Ta2AuAl (I4/mmm)

The starting structure is a calculated one from the Alexandria database (agm003168310).

How was it computed?
Our DFT code relaxed the cell in r2SCAN, with our DFT code's soft PAW datasets, plane waves to 500 eV, Gaussian smearing of 0.1 eV. A copy was also relaxed with the hybrid HSE06 (our DFT code).

Computing times, on virtual CPUs of a shared AMD EPYC server
Method | k-points | One run
r2SCAN (our DFT code) | 9×9×9 | 26 s on 1 CPU
SCAN (VASP) | 9×9×9 | not given
HSE06 (our DFT code) | 7×7×7 | 28 s on 2 CPUs
One run is the wall time to compute the 4-atom cell from scratch, at fixed geometry with those k-points, plus any analysis of its bands, orbitals and charges, which differs between methods.

The plasma energy is the unscreened one, from the bands' slopes on the Fermi surface, which was sampled on a fine grid of its own, and not on the k-mesh. It is not the plasmon's energy, which is shifted by transitions between bands. Among metals that have been measured, Drude fits to optical data mostly come within 10% of such values for simple and noble metals. They are up to about 40% lower for transition metals and their compounds, and lower still for strongly correlated ones. The mean over directions is a root mean square, and can be far from the value in any one direction: here the values in the basal plane and along c differ by a factor of up to 1.6. Spin-orbit coupling can matter with Au and Ta: in tests on metals with 5d elements, it lowered the plasma energy by 5% typically and 17% at most. The resistivity is only the part that phonons cause in a perfect, ordered crystal, by the Boltzmann equation with harmonic phonons and no thermal expansion. In tests, half of 74 compounds measured 1.1 to 2 times r2SCAN's value, or 1.2 to 2.1 times PBEsol's, in part from their defects. A quarter measured more, carbides often several times as much, and a few about a third less than was computed. Spin-orbit coupling is left out, and can matter with Au or Ta: in tests with Ta, W, Re, Ir and Pt, leaving it out put the resistivity 4 to 36% low. The mean over directions is the inverse of the mean conductivity, and is near a polycrystal's value. HSE06 tends to make a metal's bands too wide and its moments too large, so a GGA is often nearer to measurement.

Where are the atoms?
The crystal is tetragonal (I4/mmm). Its primitive cell in POSCAR format:
Ta2AuAl
1.0
-3.9125 0 0
0 3.9125 0
1.9562 -1.9562 -4.3819
Al Ta Au
1 2 1
Direct
0 0.5 0
0.75 0.75 0.5
0.25 0.25 0.5
0.5 0 0

What does the calculation predict?
Formation energy (eV/atom): r2SCAN gives −0.254, HSE06 gives −0.277
Volume per atom (Å³): r2SCAN gives 16.77, HSE06 gives 16.76
Resistivity from phonons at 300 K (mean over directions), in μΩ cm: r2SCAN gives 13.9
Drude plasma energy (mean over directions), in eV: r2SCAN gives 5.47

It has no band gap in r2SCAN, and the states at the Fermi level are mainly Ta d. It has none in HSE06 either. SCAN in the program VASP disagrees on the formation energy, giving −0.398 eV/atom.

What is known of its stability?
At 0 K, r2SCAN finds no imaginary vibration in a supercell of 256 atoms.